Relaxed structures from a DFT study of interstitial W in ZnSe (F-43m)

They can include metastable forms and reference structures, such as a clean host or a free molecule. Learned potentials proposed many of the starting structures, and made any amorphous part.

A periodic cell (Se27WZn27, charge +4, net moment 2 μB), relaxed in r2SCAN:
55
Lattice="-8.4998 0 8.4998 0 8.4998 8.4998 -8.4998 8.4998 0" pbc="T T T"
Zn -2.772 2.777 0.035
Zn -5.713 5.711 0.06
Zn -2.704 0.105 2.736
Zn -0.019 2.773 2.791
Zn -8.436 5.712 2.79
Zn -5.7 8.451 2.801
Zn -5.636 2.845 2.864
Zn -2.837 5.633 2.863
Se -4.237 4.227 4.266
Se -7.057 7.051 4.273
Se -9.9 9.91 4.286
Zn -8.477 8.478 5.614
Zn -8.464 2.777 5.727
Zn -2.838 2.846 5.665
Zn -5.64 5.633 5.665
Zn -0.043 5.712 5.734
Zn -2.779 8.458 5.722
Zn -5.773 0.107 5.794
Zn -5.814 11.135 5.826
Zn -11.095 5.781 5.888
Se -7.064 4.231 7.088
Se -4.244 7.05 7.085
Se -12.72 9.91 7.1
Se -9.911 12.72 7.094
Se -9.812 7.149 7.195
Se -7.139 9.816 7.17
Zn -5.715 2.771 8.484
Zn -8.491 5.57 8.511
Zn -2.765 5.713 8.464
Zn -16.988 8.505 8.512
Zn -11.395 8.478 8.525
Zn -5.583 8.479 8.501
Zn -8.489 11.38 8.513
Se -7.168 7.151 9.83
Se -9.915 4.231 9.938
Se -12.731 7.047 9.943
Se -9.836 9.815 9.858
Se -15.574 9.887 9.93
Se -4.255 9.908 9.93
Se -7.063 12.719 9.936
Se -9.898 15.564 9.927
Se -12.708 12.713 10.038
Zn -5.89 5.776 11.133
Zn -11.156 11.137 11.202
Zn -8.502 8.477 11.412
Se -7.074 9.908 12.742
Se -9.994 12.724 12.736
Se -9.919 7.052 12.756
Se -12.738 9.987 12.762
Se -15.482 12.717 12.794
W -12.743 12.829 12.758
Se -12.739 15.378 12.763
Se -12.767 12.718 15.488
Se -9.901 9.889 15.598
Se -15.576 15.563 15.6

A periodic cell (Se27WZn27, charge +2, net moment 2 μB), relaxed in r2SCAN:
55
Lattice="-8.4998 0 8.4998 0 8.4998 8.4998 -8.4998 8.4998 0" pbc="T T T"
Zn -5.703 5.705 0.001
Zn -2.787 0.052 2.792
Zn -0.017 2.797 2.807
Zn -5.663 2.856 2.839
Zn -8.499 5.704 2.803
Zn -2.846 5.665 2.839
Se -4.25 4.248 4.252
Se -7.079 7.073 4.25
Se -9.915 9.92 4.268
Zn -8.505 8.489 5.623
Zn -5.71 0.051 5.712
Zn -2.841 2.852 5.662
Zn -5.662 5.663 5.658
Zn -0.025 5.707 5.709
Zn -11.22 5.869 5.775
Zn -5.862 11.184 5.825
Se -7.075 4.235 7.07
Se -4.246 7.072 7.072
Se -12.736 9.921 7.088
Se -9.916 12.737 7.087
Se -9.836 7.111 7.167
Se -7.142 9.804 7.177
Zn -8.503 0.004 8.498
Zn -5.695 2.8 8.489
Zn -8.485 5.584 8.518
Zn -2.792 5.707 8.482
Zn -11.384 8.488 8.496
Zn -5.601 8.47 8.528
Zn -8.497 11.372 8.502
Se -9.933 4.236 9.927
Se -12.756 7.073 9.924
Se -7.112 7.085 9.887
Se -9.823 9.802 9.853
Se -15.593 9.909 9.909
Se -4.255 9.931 9.918
Se -12.699 12.703 9.941
Se -7.083 12.749 9.918
Se -9.915 15.594 9.913
Zn -11.169 11.179 11.141
Zn -5.748 5.81 11.271
Zn -14.197 8.509 11.309
Zn -8.473 8.469 11.396
Se -7.085 9.93 12.745
Se -12.753 10.004 12.746
Se -10.003 12.732 12.731
W -12.768 12.764 12.732
Se -9.93 7.073 12.753
Se -15.571 12.702 12.8
Se -12.718 15.619 12.781
Zn -11.313 8.512 14.187
Zn -8.508 11.311 14.186
Se -12.769 12.734 15.497
Se -9.913 9.909 15.587
Se -15.59 15.594 15.583
Zn -11.315 11.312 16.992

A periodic cell (Se27WZn27), relaxed in r2SCAN:
55
Lattice="-8.4998 0 8.4998 0 8.4998 8.4998 -8.4998 8.4998 0" pbc="T T T"
Zn -5.668 2.838 2.834
Zn -11.321 8.503 2.829
Zn -8.485 11.328 2.848
Se -7.08 7.071 4.24
Se -4.25 4.247 4.251
Se -9.915 9.914 4.257
Zn -8.503 8.488 5.633
Zn -2.834 2.839 5.668
Zn -11.259 5.749 5.744
Zn -5.667 5.674 5.667
Zn -14.174 8.504 5.682
Zn -8.493 14.174 5.7
Zn -5.757 11.244 5.761
Se -7.074 4.232 7.076
Se -9.882 7.087 7.119
Se -4.237 7.071 7.082
Se -12.744 9.914 7.086
Se -7.111 9.854 7.12
Se -9.913 12.737 7.089
Zn -8.506 0.034 8.498
Zn -8.498 5.615 8.503
Zn -11.369 8.488 8.498
Zn -5.627 8.488 8.507
Zn -14.157 11.327 8.515
Zn -2.846 11.333 8.489
Zn -8.498 11.351 8.501
Zn -11.303 14.173 8.509
Zn -5.701 14.179 8.496
Se -9.923 4.232 9.929
Se -12.762 7.071 9.922
Se -7.109 7.086 9.892
Se -15.583 9.922 9.919
Se -9.88 9.854 9.886
Se -4.25 9.914 9.922
Se -12.715 12.745 9.896
Se -7.086 12.739 9.918
Se -9.905 15.604 9.906
Zn -11.242 11.245 11.238
Zn -11.333 5.674 11.334
Zn -5.737 5.751 11.27
Zn -14.177 8.515 11.326
Zn -8.51 14.177 11.305
Zn -8.494 8.488 11.371
Se -12.752 9.904 12.745
Se -9.899 12.751 12.715
Se -9.917 7.07 12.764
Se -7.08 9.913 12.751
Se -15.604 12.747 12.788
W -12.754 12.775 12.75
Se -12.746 15.623 12.758
Zn -11.328 8.516 14.17
Zn -8.516 11.331 14.155
Se -9.924 9.927 15.579
Se -12.787 12.754 15.609
Se -15.597 15.605 15.597

A periodic cell (Se27WZn27, charge +1, net moment 1 μB), relaxed in r2SCAN:
55
Lattice="-8.4998 0 8.4998 0 8.4998 8.4998 -8.4998 8.4998 0" pbc="T T T"
Zn -2.798 0.043 2.804
Zn -5.666 2.848 2.836
Zn -2.844 5.68 2.844
Zn -8.5 11.332 2.835
Se -7.07 7.077 4.233
Se -4.25 4.247 4.252
Se -9.911 9.923 4.264
Zn -8.526 8.458 5.617
Zn -5.7 0.043 5.702
Zn -8.502 2.834 5.668
Zn -2.837 2.847 5.666
Zn -5.658 5.68 5.659
Zn -11.259 5.77 5.733
Zn -8.506 14.186 5.717
Zn -5.856 11.22 5.858
Se -7.065 4.245 7.07
Se -9.886 7.058 7.119
Se -4.227 7.075 7.074
Se -12.74 9.923 7.091
Se -9.907 12.725 7.095
Se -7.15 9.77 7.159
Zn -8.503 0.045 8.499
Zn -11.333 2.836 8.498
Zn -8.499 5.593 8.503
Zn -11.389 8.457 8.476
Zn -5.607 8.457 8.53
Zn -14.167 11.332 8.506
Zn -8.5 11.327 8.502
Zn -11.283 14.185 8.498
Zn -5.719 14.19 8.504
Se -9.933 4.246 9.936
Se -12.771 7.075 9.931
Se -7.11 7.059 9.89
Se -9.845 9.77 9.85
Se -15.586 9.942 9.917
Se -4.256 9.925 9.917
Se -12.672 12.707 9.928
Se -7.092 12.729 9.909
Se -9.903 15.613 9.904
Zn -11.142 11.221 11.147
Zn -5.74 5.767 11.272
Zn -14.178 8.55 11.324
Zn -8.495 14.191 11.283
Zn -8.473 8.457 11.39
Se -7.086 9.923 12.743
Se -9.921 12.71 12.673
Se -9.928 7.076 12.773
Se -12.751 10.034 12.751
Se -15.577 12.706 12.829
W -12.75 12.799 12.751
Se -12.749 15.663 12.752
Zn -11.325 8.55 14.175
Se -9.916 9.945 15.584
Se -12.829 12.71 15.576
Se -15.599 15.613 15.597

A periodic cell (Se27WZn27, charge +3, net moment 3 μB), relaxed in r2SCAN:
55
Lattice="-8.4998 0 8.4998 0 8.4998 8.4998 -8.4998 8.4998 0" pbc="T T T"
Zn -2.781 2.779 0.034
Zn -5.712 5.708 0.048
Zn -8.491 8.494 0.011
Zn -8.453 5.708 2.79
Zn -11.27 8.519 2.793
Zn -5.705 8.461 2.797
Zn -8.512 11.275 2.803
Zn -5.643 2.834 2.861
Zn -2.835 5.64 2.861
Se -4.238 4.229 4.264
Se -7.062 7.055 4.269
Se -9.911 9.903 4.27
Zn -8.489 8.486 5.614
Zn -8.47 2.779 5.72
Zn -2.836 2.834 5.666
Zn -5.643 5.639 5.667
Zn -14.21 8.519 5.731
Zn -2.779 8.467 5.722
Zn -8.521 14.207 5.733
Zn -11.156 5.822 5.847
Zn -5.822 11.152 5.849
Se -7.063 4.231 7.087
Se -4.241 7.053 7.086
Se -12.732 9.903 7.089
Se -9.912 12.723 7.089
Se -9.821 7.137 7.182
Se -7.145 9.812 7.174
Zn -8.49 5.575 8.512
Zn -11.391 8.485 8.512
Zn -5.584 8.485 8.511
Zn -14.2 11.275 8.489
Zn -8.49 11.377 8.511
Zn -11.268 14.207 8.48
Se -7.156 7.14 9.844
Se -9.913 4.231 9.94
Se -12.733 7.053 9.941
Se -9.829 9.811 9.854
Se -15.578 9.892 9.923
Se -4.244 9.905 9.938
Se -7.064 12.72 9.937
Se -9.896 15.573 9.922
Se -12.726 12.727 10.01
Zn -5.825 5.823 11.183
Zn -11.154 11.151 11.177
Zn -8.491 8.485 11.414
Se -9.914 7.054 12.761
Se -7.066 9.904 12.758
Se -12.741 9.971 12.76
Se -15.492 12.726 12.777
W -12.738 12.735 12.763
Se -9.983 12.731 12.75
Se -12.736 15.482 12.765
Se -12.75 12.73 15.52
Se -9.901 9.894 15.601
Se -15.58 15.572 15.605

A periodic cell (Se27WZn27), relaxed in r2SCAN with forces of up to 0.21 eV/Å left:
55
Lattice="-8.4998 0 8.4998 0 8.4998 8.4998 -8.4998 8.4998 0" pbc="T T T"
Zn -2.803 2.749 0.093
Zn -5.72 5.657 0.088
Zn -2.828 5.664 2.849
Zn -5.672 2.803 2.927
W -9.857 7.095 4.241
Se -7.002 7.143 4.201
Se -9.86 9.967 4.235
Se -4.236 4.242 4.268
Zn -5.665 5.695 5.649
Zn -8.511 2.874 5.695
Zn -14.121 8.473 5.714
Zn -2.829 8.508 5.685
Zn -8.411 8.565 5.727
Zn -11.301 11.332 5.671
Zn -5.716 11.258 5.68
Zn -8.49 14.164 5.69
Se -7.06 4.274 7.075
Se -10.028 6.963 7.059
Se -4.232 7.073 7.096
Se -12.725 9.932 7.085
Se -9.9 12.743 7.105
Se -7.096 9.862 7.173
Zn -5.627 2.882 8.479
Zn -8.513 5.646 8.488
Zn -5.669 8.415 8.543
Zn -16.931 8.542 8.492
Zn -11.347 8.478 8.473
Zn -8.562 11.3 8.533
Zn -11.288 14.192 8.529
Se -9.915 4.236 9.933
Se -12.736 7.058 9.917
Se -15.529 9.963 9.891
Se -12.718 12.773 9.919
Se -9.853 15.64 9.876
Se -7.093 7.034 9.963
Se -9.947 9.887 9.954
Se -4.3 9.862 9.976
Se -7.103 12.66 9.969
Zn -14.116 8.551 11.285
Zn -2.878 8.555 11.315
Zn -16.945 11.355 11.319
Zn -8.403 14.126 11.258
Zn -8.499 8.496 11.357
Zn -11.337 11.382 11.369
Zn -14.121 14.143 11.381
Se -9.914 7.068 12.778
Se -12.735 9.922 12.772
Se -7.092 9.882 12.809
Se -15.562 12.735 12.79
Se -10.033 12.796 12.894
Se -12.694 15.46 12.897
Zn -11.559 13.92 14.438
Se -9.906 9.914 15.599
Se -15.558 15.554 15.61
Se -12.907 12.548 15.788

A periodic cell (Se64WZn64, charge +2, net moment 2 μB), relaxed in r2SCAN:
129
Lattice="-11.333 0 11.333 0 11.333 11.333 -11.333 11.333 0" pbc="T T T"
Zn -0.021 0.027 0.02
Zn -2.818 2.825 0.016
Zn -2.813 0.027 2.813
Zn -0.021 2.822 2.813
Zn -5.653 2.856 2.829
Zn -8.497 5.68 2.843
Zn -2.84 5.665 2.834
Zn -11.329 8.516 2.837
Zn -5.673 8.503 2.844
Zn -8.512 11.338 2.84
Se -4.252 4.261 4.255
Se -7.083 7.087 4.251
Se -9.911 9.914 4.256
Se -12.749 12.755 4.255
Zn -5.616 0.054 5.622
Zn -0.022 5.629 5.633
Zn -14.17 8.543 5.639
Zn -8.496 2.864 5.671
Zn -2.831 2.851 5.655
Zn -11.323 5.681 5.669
Zn -5.668 5.679 5.669
Zn -8.496 8.502 5.67
Zn -2.848 8.502 5.672
Zn -11.327 11.337 5.655
Zn -5.673 11.327 5.67
Se -7.082 4.262 7.085
Se -9.915 7.087 7.084
Se -4.25 7.085 7.086
Se -12.753 9.912 7.08
Se -7.082 9.915 7.085
Se -15.579 12.769 7.087
Se -9.903 12.76 7.081
Se -12.748 15.59 7.09
Zn -8.544 0.053 8.549
Zn -11.338 2.856 8.514
Zn -5.669 2.862 8.498
Zn -14.174 5.65 8.524
Zn -8.497 5.679 8.498
Zn -2.845 5.676 8.5
Zn -11.322 8.503 8.494
Zn -5.669 8.501 8.498
Zn -0.024 8.543 8.542
Zn -8.495 11.326 8.495
Zn -2.843 11.339 8.514
Zn -14.131 11.375 8.471
Zn -11.37 14.128 8.472
Zn -16.868 8.729 8.627
Zn -8.703 16.849 8.665
Se -9.912 4.261 9.914
Se -12.756 7.085 9.902
Se -7.081 7.085 9.918
Se -9.912 9.916 9.912
Se -4.253 9.913 9.914
Se -12.751 12.746 9.932
Se -18.414 12.769 9.92
Se -7.077 12.759 9.901
Se -15.581 15.591 9.92
Se -12.748 18.417 9.917
Se -15.485 10 10.015
Se -9.999 15.473 10.022
Zn -8.511 2.852 11.336
Zn -16.975 5.651 11.325
Zn -11.332 5.665 11.327
Zn -5.667 5.676 11.324
Zn -19.862 8.543 11.328
Zn -8.494 8.501 11.321
Zn -2.836 8.514 11.332
Zn -11.32 11.329 11.33
Zn -5.653 11.338 11.325
Zn -14.17 14.181 11.33
Zn -14.12 8.471 11.379
Zn -17.03 11.375 11.367
Zn -8.457 14.118 11.385
Zn -11.364 17.032 11.371
Se -12.752 4.261 12.748
Se -15.598 7.085 12.744
Se -18.421 9.912 12.745
Se -7.077 9.912 12.749
Se -15.569 12.746 12.748
Se -21.245 12.754 12.75
Se -4.254 12.756 12.749
Se -7.08 15.605 12.741
Se -9.903 18.426 12.741
Se -9.906 7.084 12.751
Se -12.737 9.926 12.763
Se -9.916 12.737 12.769
Se -18.412 15.593 12.754
Se -12.744 15.58 12.755
Se -15.584 18.418 12.753
Se -12.749 21.247 12.751
Zn -11.351 8.473 14.149
Zn -5.624 8.543 14.148
Zn -17.03 14.127 14.129
Zn -14.127 17.033 14.135
Zn -8.533 5.633 14.151
Zn -14.171 11.329 14.179
Zn -8.462 11.358 14.152
Zn -11.322 14.177 14.177
Se -9.961 9.965 15.539
Se -15.476 15.472 15.497
Se -12.751 7.084 15.593
Se -15.589 9.917 15.587
Se -12.731 12.737 15.582
Se -18.421 12.761 15.598
Se -7.079 12.77 15.586
Se -21.265 15.576 15.569
Se -9.915 15.595 15.584
Se -18.372 18.377 15.619
Se -12.758 18.427 15.596
Se -15.575 21.273 15.572
Zn -16.829 16.847 16.797
Zn -8.597 8.658 16.92
Zn -11.349 11.359 17.037
Zn -14.114 14.117 17.041
Zn -19.86 14.183 16.976
Se -12.753 9.913 18.422
Se -15.599 12.759 18.421
Se -9.914 12.77 18.42
Se -12.758 15.605 18.419
Se -18.418 15.7 18.412
W -18.438 18.446 18.395
Se -15.69 18.418 18.406
Se -21.225 18.374 18.461
Se -18.38 21.282 18.451
Zn -16.978 14.184 19.853
Se -18.426 18.419 21.141
Se -12.751 12.756 21.245
Se -15.574 15.579 21.259
Se -21.262 21.273 21.256

A periodic cell (Se64WZn64), relaxed in r2SCAN:
129
Lattice="-11.333 0 11.333 0 11.333 11.333 -11.333 11.333 0" pbc="T T T"
Zn -0.011 0.018 0.009
Zn -2.826 0.017 2.825
Zn -5.667 2.837 2.835
Zn -0.004 2.837 2.831
Zn -8.503 5.667 2.835
Zn -2.836 5.666 2.837
Zn -11.335 8.502 2.834
Zn -5.671 8.499 2.833
Zn -8.503 11.333 2.835
Se -4.251 4.249 4.253
Se -7.085 7.079 4.252
Se -9.917 9.913 4.25
Se -12.747 12.753 4.252
Zn -8.499 2.832 5.669
Zn -2.834 2.837 5.668
Zn -11.333 5.667 5.665
Zn -5.668 5.667 5.668
Zn -8.501 8.5 5.666
Zn -2.832 8.498 5.672
Zn -16.988 11.329 5.66
Zn -11.332 11.333 5.665
Zn -5.668 11.332 5.668
Zn -11.317 16.992 5.674
Se -7.083 4.247 7.085
Se -9.916 7.079 7.083
Se -4.25 7.079 7.086
Se -12.748 9.909 7.074
Se -7.083 9.911 7.084
Se -9.913 12.744 7.078
Se -15.583 12.751 7.081
Se -12.751 15.581 7.084
Zn -11.333 2.838 8.5
Zn -5.667 2.833 8.501
Zn -8.499 5.668 8.499
Zn -11.335 8.499 8.496
Zn -5.666 8.499 8.501
Zn -19.842 11.329 8.513
Zn -14.155 11.34 8.479
Zn -8.499 11.332 8.499
Zn -2.835 11.333 8.503
Zn -11.352 14.143 8.484
Zn -14.167 16.999 8.503
Zn -11.327 19.84 8.527
Zn -16.92 8.585 8.583
Zn -8.595 16.905 8.598
Se -9.915 4.249 9.916
Se -12.75 7.072 9.908
Se -7.081 7.079 9.918
Se -9.912 9.907 9.914
Se -4.249 9.913 9.918
Se -12.752 12.735 9.921
Se -7.077 12.745 9.912
Se -18.419 12.752 9.918
Se -15.583 15.578 9.917
Se -12.754 18.413 9.923
Se -15.544 9.943 9.957
Se -9.962 15.522 9.966
Zn -14.166 2.839 11.335
Zn -8.5 2.837 11.334
Zn -11.331 5.666 11.331
Zn -14.152 8.474 11.348
Zn -8.496 8.498 11.335
Zn -2.833 8.501 11.335
Zn -17.022 11.34 11.345
Zn -11.329 11.322 11.331
Zn -5.664 11.333 11.332
Zn -14.17 14.162 11.33
Zn -16.997 16.999 11.334
Zn -8.527 19.843 11.329
Zn -8.482 14.142 11.354
Zn -11.349 17.01 11.35
Se -12.75 4.254 12.75
Se -7.072 9.908 12.749
Se -15.579 12.735 12.748
Se -4.252 12.754 12.746
Se -18.416 15.581 12.749
Se -15.578 18.413 12.746
Se -15.592 7.073 12.751
Se -9.907 7.072 12.751
Se -18.426 9.909 12.753
Se -12.748 9.907 12.752
Se -9.918 12.735 12.756
Se -21.249 12.754 12.754
Se -12.748 15.566 12.751
Se -7.082 15.582 12.753
Se -9.921 18.415 12.756
Se -12.75 21.252 12.751
Zn -17.017 14.143 14.148
Zn -11.344 8.473 14.156
Zn -14.169 11.322 14.171
Zn -8.476 11.339 14.158
Zn -11.328 14.161 14.172
Zn -19.827 16.991 14.183
Zn -14.15 17.009 14.151
Zn -16.975 19.839 14.174
Se -9.952 9.943 15.548
Se -15.535 15.522 15.537
Se -12.749 7.072 15.594
Se -15.586 9.907 15.588
Se -18.422 12.744 15.588
Se -12.745 12.735 15.582
Se -7.078 12.751 15.586
Se -21.254 15.582 15.58
Se -9.915 15.579 15.586
Se -18.389 18.41 15.567
Se -12.745 18.415 15.58
Se -15.572 21.265 15.572
Zn -8.579 8.588 16.927
Zn -16.905 16.907 16.902
Zn -11.343 11.339 17.024
Zn -14.147 14.142 17.017
Zn -19.842 14.179 16.992
Zn -14.174 19.842 16.975
Se -12.751 9.908 18.428
Se -15.588 12.745 18.423
Se -9.915 12.751 18.423
Se -18.418 15.575 18.413
Se -12.748 15.583 18.418
Se -21.267 18.41 18.446
W -18.418 18.429 18.417
Se -15.568 18.414 18.389
Se -18.413 21.281 18.422
Zn -16.994 14.182 19.838
Zn -14.184 16.994 19.827
Se -12.754 12.755 21.249
Se -15.582 15.583 21.252
Se -18.445 18.415 21.269
Se -21.262 21.266 21.263
Zn -17.006 16.994 22.651

A periodic cell (Se64WZn64, charge +1, net moment 1 μB), relaxed in r2SCAN:
129
Lattice="-11.333 0 11.333 0 11.333 11.333 -11.333 11.333 0" pbc="T T T"
Zn -0.021 0.032 0.021
Zn -2.821 2.831 0.013
Zn -2.812 0.032 2.813
Zn -5.654 2.847 2.827
Zn -0.012 2.831 2.821
Zn -8.501 5.673 2.837
Zn -2.835 5.659 2.836
Zn -11.331 8.519 2.835
Zn -5.675 8.505 2.838
Zn -8.513 11.344 2.842
Se -12.743 12.758 4.25
Se -4.25 4.253 4.252
Se -7.086 7.085 4.252
Se -9.913 9.92 4.253
Zn -5.63 0.034 5.632
Zn -8.498 2.844 5.668
Zn -2.826 2.846 5.655
Zn -11.329 5.673 5.665
Zn -5.667 5.673 5.667
Zn -8.498 8.506 5.668
Zn -2.838 8.504 5.676
Zn -11.324 11.344 5.654
Zn -5.672 11.342 5.672
Se -7.082 4.254 7.084
Se -9.914 7.085 7.08
Se -4.251 7.084 7.087
Se -12.746 9.907 7.061
Se -7.082 9.921 7.084
Se -15.575 12.765 7.08
Se -9.898 12.763 7.07
Se -12.75 15.589 7.083
Zn -8.535 0.033 8.536
Zn -11.339 2.847 8.512
Zn -5.668 2.844 8.499
Zn -14.17 5.657 8.512
Zn -8.499 5.673 8.5
Zn -2.837 5.672 8.501
Zn -11.328 8.504 8.491
Zn -5.668 8.505 8.499
Zn -14.151 11.339 8.461
Zn -8.494 11.342 8.494
Zn -2.842 11.344 8.513
Zn -11.373 14.121 8.466
Zn -11.334 19.845 8.547
Zn -16.916 8.614 8.582
Zn -8.691 16.895 8.69
Se -9.915 4.253 9.916
Se -12.743 7.078 9.908
Se -7.079 7.084 9.915
Se -9.906 9.916 9.908
Se -4.252 9.92 9.914
Se -12.759 12.726 9.916
Se -18.42 12.764 9.924
Se -7.068 12.763 9.898
Se -15.582 15.585 9.917
Se -12.755 18.412 9.93
Se -15.537 9.946 9.963
Se -10.001 15.463 10.004
Zn -8.511 2.847 11.34
Zn -16.987 5.658 11.329
Zn -11.33 5.659 11.331
Zn -5.665 5.672 11.33
Zn -8.491 8.504 11.329
Zn -2.835 8.518 11.332
Zn -17.039 11.339 11.348
Zn -11.325 11.322 11.326
Zn -5.653 11.343 11.325
Zn -14.176 14.159 11.323
Zn -8.547 19.847 11.334
Zn -14.142 8.465 11.358
Zn -8.463 14.12 11.374
Zn -11.362 17.006 11.363
Se -9.906 7.078 12.745
Se -7.059 9.906 12.748
Se -15.584 12.726 12.74
Se -4.248 12.758 12.745
Se -15.569 18.412 12.744
Se -12.749 21.257 12.75
Se -12.749 4.255 12.75
Se -15.592 7.079 12.756
Se -18.439 9.907 12.753
Se -12.749 9.911 12.751
Se -9.914 12.726 12.761
Se -21.25 12.758 12.756
Se -18.417 15.589 12.75
Se -12.749 15.553 12.75
Se -7.081 15.59 12.75
Se -9.929 18.413 12.756
Zn -11.357 8.465 14.143
Zn -17.035 14.121 14.126
Zn -14.135 17.006 14.137
Zn -8.512 5.656 14.17
Zn -14.174 11.322 14.174
Zn -8.459 11.339 14.152
Zn -11.322 14.159 14.177
Zn -16.951 19.844 14.166
Se -9.96 9.946 15.538
Se -15.496 15.464 15.498
Se -12.755 7.078 15.594
Se -15.592 9.916 15.593
Se -12.739 12.726 15.585
Se -18.43 12.763 15.602
Se -7.078 12.764 15.577
Se -21.264 15.587 15.569
Se -9.916 15.585 15.583
Se -18.359 18.378 15.596
Se -12.743 18.414 15.57
Se -15.563 21.277 15.564
Zn -16.808 16.896 16.809
Zn -8.582 8.613 16.918
Zn -11.348 11.338 17.04
Zn -14.125 14.12 17.035
Zn -19.841 14.221 16.992
Zn -22.663 16.989 16.988
Zn -14.165 19.847 16.953
Se -12.751 9.906 18.44
Se -15.601 12.763 18.431
Se -9.922 12.764 18.421
Se -12.749 15.59 18.418
Se -18.416 15.718 18.416
Se -15.595 18.38 18.359
W -18.416 18.454 18.416
Se -18.415 21.315 18.417
Se -21.237 18.379 18.473
Zn -16.992 14.221 19.84
Se -18.474 18.379 21.237
Se -12.755 12.758 21.251
Se -15.568 15.587 21.264
Se -21.269 21.277 21.269

A periodic cell (Se64WZn64, charge +3, net moment 3 μB), relaxed in r2SCAN:
129
Lattice="-11.333 0 11.333 0 11.333 11.333 -11.333 11.333 0" pbc="T T T"
Zn -0.026 0.031 0.026
Zn -2.808 2.812 0.025
Zn -5.617 5.621 0.032
Zn -8.552 8.557 0.035
Zn -2.807 0.032 2.807
Zn -5.652 2.843 2.837
Zn -0.026 2.812 2.808
Zn -2.837 5.657 2.838
Zn -11.328 8.519 2.838
Zn -8.514 11.333 2.839
Zn -8.497 5.674 2.854
Zn -5.67 8.501 2.855
Se -4.252 4.254 4.253
Se -7.083 7.085 4.255
Se -9.912 9.915 4.254
Se -12.749 12.752 4.257
Zn -5.614 0.041 5.614
Zn -0.031 5.62 5.617
Zn -14.131 8.558 5.613
Zn -8.55 14.141 5.616
Zn -2.836 2.843 5.653
Zn -8.497 2.86 5.67
Zn -11.312 5.675 5.67
Zn -5.668 5.673 5.669
Zn -8.497 8.502 5.67
Zn -2.854 8.501 5.67
Zn -11.327 11.333 5.652
Zn -5.67 11.318 5.671
Se -7.083 4.256 7.083
Se -9.912 7.085 7.084
Se -4.253 7.085 7.083
Se -12.747 9.91 7.086
Se -7.083 9.915 7.084
Se -15.59 12.753 7.088
Se -9.906 12.751 7.085
Se -12.749 15.594 7.087
Zn -11.329 2.843 8.513
Zn -5.669 2.86 8.497
Zn -14.136 5.621 8.549
Zn -8.497 5.673 8.498
Zn -2.853 5.675 8.497
Zn -11.312 8.501 8.497
Zn -5.669 8.501 8.497
Zn -8.496 11.318 8.496
Zn -2.838 11.333 8.514
Zn -14.123 11.379 8.464
Zn -11.374 14.127 8.463
Zn -8.552 0.04 8.552
Zn -0.033 8.556 8.553
Zn -5.616 14.142 8.55
Zn -16.819 8.69 8.681
Zn -8.682 16.826 8.685
Se -9.913 4.254 9.914
Se -12.748 7.087 9.908
Se -7.083 7.085 9.913
Se -9.917 9.92 9.918
Se -4.253 9.915 9.913
Se -18.412 12.753 9.909
Se -12.749 12.752 9.924
Se -7.083 12.751 9.908
Se -15.581 15.584 9.919
Se -12.749 18.415 9.909
Se -15.479 10.017 10.02
Se -10.013 15.483 10.016
Zn -8.513 2.843 11.329
Zn -11.328 5.657 11.328
Zn -5.669 5.675 11.313
Zn -8.496 8.501 11.312
Zn -2.837 8.519 11.329
Zn -11.326 11.332 11.327
Zn -5.651 11.333 11.328
Zn -14.171 14.178 11.328
Zn -14.122 8.465 11.377
Zn -17.035 11.379 11.377
Zn -8.462 14.127 11.376
Zn -11.374 17.038 11.375
Se -9.907 7.087 12.749
Se -7.085 9.91 12.749
Se -4.256 12.752 12.75
Se -18.412 15.594 12.75
Se -15.591 18.416 12.75
Se -12.749 21.246 12.75
Se -12.749 4.258 12.75
Se -15.591 7.087 12.752
Se -18.413 9.909 12.752
Se -12.749 9.927 12.75
Se -21.242 12.752 12.75
Se -15.575 12.752 12.75
Se -9.923 12.752 12.75
Se -12.749 15.579 12.75
Se -7.086 15.593 12.751
Se -9.908 18.415 12.751
Zn -8.55 5.62 14.135
Zn -11.376 8.466 14.123
Zn -5.613 8.557 14.133
Zn -8.463 11.379 14.123
Zn -17.037 14.127 14.124
Zn -14.124 17.039 14.124
Zn -14.173 11.332 14.173
Zn -11.328 14.178 14.171
Se -10.018 10.017 15.481
Se -15.484 15.483 15.485
Se -12.75 7.087 15.592
Se -15.581 9.92 15.583
Se -18.414 12.751 15.593
Se -12.749 12.752 15.576
Se -7.086 12.753 15.591
Se -21.266 15.57 15.567
Se -9.918 15.584 15.582
Se -12.748 18.416 15.591
Se -15.566 21.269 15.568
Se -18.413 18.418 15.677
Zn -8.682 8.69 16.822
Zn -16.815 16.827 16.815
Zn -11.376 11.38 17.035
Zn -14.124 14.127 17.037
Se -12.75 9.909 18.414
Se -15.592 12.751 18.416
Se -9.908 12.753 18.413
Se -12.749 15.594 18.413
Se -18.415 15.678 18.416
Se -21.156 18.416 18.421
W -18.415 18.417 18.417
Se -15.675 18.418 18.414
Se -18.414 21.158 18.418
Se -12.749 12.752 21.243
Se -18.418 18.418 21.158
Se -15.566 15.57 21.267
Se -21.264 21.269 21.266
